Ba2AuVO6 (I4/mmm)

The starting structure is that of Sr2MnSbO6 (I4mm), with Mn replaced by V, Sb replaced by Au, and Sr replaced by Ba.

VASP relaxed the atoms and the lattice in PBE+U, with PBE PAW potentials (O, V_pv, Ba_sv_GW, Au), a 520 eV cutoff, Gaussian smearing of 0.05 eV, U = 3.25 eV on V d and 5×5×5 k-points along the computed cell's own vectors. r2SCAN was run once at that geometry, with no U, from the same starting spins. The spins are collinear and spin–orbit coupling is left out, so no moment has an orbital part. An atom's moment is the part within a sphere round it, so the atoms' moments needn't add up to the cell's.

Computing times, on virtual CPUs of a shared Intel Xeon server
Method | k-points | Work | Runs | Total CPU time
PBE+U (VASP) | 5×5×5 | 1 cell of 10 atoms, relaxed | 8 | 3.1 h
r2SCAN (VASP) | 5×5×5 | 1 cell of 10 atoms, fixed geometry | 1 | 12 min
A total includes any relaxation, mostly from another method's geometry, and further runs for band edges, spin states, other properties or references, whose cells and meshes can differ.

A machine-learned potential finds that the relaxed structure, once disturbed, distorts and gains about 108 meV per atom or more. In a metal, r2SCAN tends to overstate moments. The PBE+U formation energy is against the pure elements, each relaxed by the same method but with no U on V. It includes the fitted corrections of Wang et al. (2021) that the Materials Project uses: −0.687 eV for each O and −1.700 eV for each V. In a test on known compounds, such values lay typically 0.05 eV per atom from measured enthalpies, and over 0.18 in one case of ten. It doesn't show whether the crystal is stable against other compounds.

The crystal is tetragonal, I4/mmm (No. 139), with a = 5.901 Å, c = 7.986 Å. These and the sites are of the conventional cell, and the computed one has 10 atoms.

Element | Site | Position | Spin moment in PBE+U (μB) | Spin moment in r2SCAN (μB)
O | 4e | 0, 0, 0.2575 | 0.00 | 0.00
O | 8h | 0.2723, 0.2723, 0 | 0.00 | 0.00
V | 2b | 0, 0, 1/2 | 0.00 | 0.01
Ba | 4d | 0, 1/2, 1/4 | 0.00 | 0.00
Au | 2a | 0, 0, 0 | 0.00 | 0.02

Property | Method and value
Net spin moment of the 10-atom cell | PBE+U gives 0.00 μB, r2SCAN gives 0.06 μB
Formation energy | PBE+U gives −2.214 eV/atom
Volume | PBE+U gives 13.90 Å³ per atom

In PBE+U the state given has no atom with a moment of 0.1 μB or more, and no gap or one of under 0.1 eV. Its spins started with sizes of 3 μB on V. The crystal was first relaxed from a start with parallel spins, and two other patterns of signs were then tried at that geometry. Both ended with much the same moments as the first. An order that wasn't tried may lie lower. The relaxation kept the symmetry of the atoms and their starting spins. Any distortions of under 0.02 Å were then averaged out. The crystal started in the space group I4mm and ended in I4/mmm.